Relaxed structures: BiSb3SeTe5

Biaxial strain was applied to BiSb3SeTe5 in the (0001) plane. Positive strain is tensile. The atoms and the rest of the lattice relaxed, so that the only stress is the imposed one.

BiSb3SeTe5 (R3m), relaxed in PBE+D3(BJ) (VASP):
{"group": "R3m", "cell": {"a": 4.259, "c": 59.294}, "sites": [["Bi", "3a", 0, 0, 0.2004], ["Sb", "3a", 0, 0, 0.3046], ["Sb", "3a", 0, 0, 0.6962], ["Sb", "3a", 0, 0, 0.7986], ["Se", "3a", 0, 0, 0.0004], ["Te", "3a", 0, 0, 0.103], ["Te", "3a", 0, 0, 0.3919], ["Te", "3a", 0, 0, 0.4985], ["Te", "3a", 0, 0, 0.6089], ["Te", "3a", 0, 0, 0.8975]]}

BiSb3SeTe5 (R3m), -2% biaxial strain in the (0001) plane, relaxed in PBE+D3(BJ) (VASP):
{"group": "R3m", "cell": {"a": 4.173, "c": 60.63}, "sites": [["Bi", "3a", 0, 0, 0.7998], ["Sb", "3a", 0, 0, 0.2012], ["Sb", "3a", 0, 0, 0.3038], ["Sb", "3a", 0, 0, 0.6954], ["Se", "3a", 0, 0, 0.9996], ["Te", "3a", 0, 0, 0.1027], ["Te", "3a", 0, 0, 0.3911], ["Te", "3a", 0, 0, 0.5015], ["Te", "3a", 0, 0, 0.6082], ["Te", "3a", 0, 0, 0.8968]]}

BiSb3SeTe5 (R3m), -1% biaxial strain in the (0001) plane, relaxed in PBE+D3(BJ) (VASP):
{"group": "R3m", "cell": {"a": 4.215, "c": 59.981}, "sites": [["Bi", "3a", 0, 0, 0.2003], ["Sb", "3a", 0, 0, 0.3046], ["Sb", "3a", 0, 0, 0.6962], ["Sb", "3a", 0, 0, 0.7987], ["Se", "3a", 0, 0, 0.0004], ["Te", "3a", 0, 0, 0.1031], ["Te", "3a", 0, 0, 0.3919], ["Te", "3a", 0, 0, 0.4985], ["Te", "3a", 0, 0, 0.6089], ["Te", "3a", 0, 0, 0.8974]]}

BiSb3SeTe5 (R3m), +1% biaxial strain in the (0001) plane, relaxed in PBE+D3(BJ) (VASP):
{"group": "R3m", "cell": {"a": 4.301, "c": 58.673}, "sites": [["Bi", "3a", 0, 0, 0.7996], ["Sb", "3a", 0, 0, 0.2014], ["Sb", "3a", 0, 0, 0.3038], ["Sb", "3a", 0, 0, 0.6954], ["Se", "3a", 0, 0, 0.9996], ["Te", "3a", 0, 0, 0.1025], ["Te", "3a", 0, 0, 0.3911], ["Te", "3a", 0, 0, 0.5015], ["Te", "3a", 0, 0, 0.6081], ["Te", "3a", 0, 0, 0.897]]}

BiSb3SeTe5 (R3m), +2% biaxial strain in the (0001) plane, relaxed in PBE+D3(BJ) (VASP):
{"group": "R3m", "cell": {"a": 4.343, "c": 58.027}, "sites": [["Bi", "3a", 0, 0, 0.7995], ["Sb", "3a", 0, 0, 0.2015], ["Sb", "3a", 0, 0, 0.3038], ["Sb", "3a", 0, 0, 0.6954], ["Se", "3a", 0, 0, 0.9996], ["Te", "3a", 0, 0, 0.1024], ["Te", "3a", 0, 0, 0.391], ["Te", "3a", 0, 0, 0.5015], ["Te", "3a", 0, 0, 0.6081], ["Te", "3a", 0, 0, 0.8971]]}

BiSb3SeTe5 (R3m), +2% biaxial strain in the (0001) plane, other dimensions held, relaxed in PBE+D3(BJ) (VASP):
{"group": "R3m", "cell": {"a": 4.343, "c": 59.322}, "sites": [["Bi", "3a", 0, 0, 0.7999], ["Sb", "3a", 0, 0, 0.2011], ["Sb", "3a", 0, 0, 0.304], ["Sb", "3a", 0, 0, 0.6951], ["Se", "3a", 0, 0, 0.9995], ["Te", "3a", 0, 0, 0.1033], ["Te", "3a", 0, 0, 0.3903], ["Te", "3a", 0, 0, 0.5015], ["Te", "3a", 0, 0, 0.6088], ["Te", "3a", 0, 0, 0.8962]]}
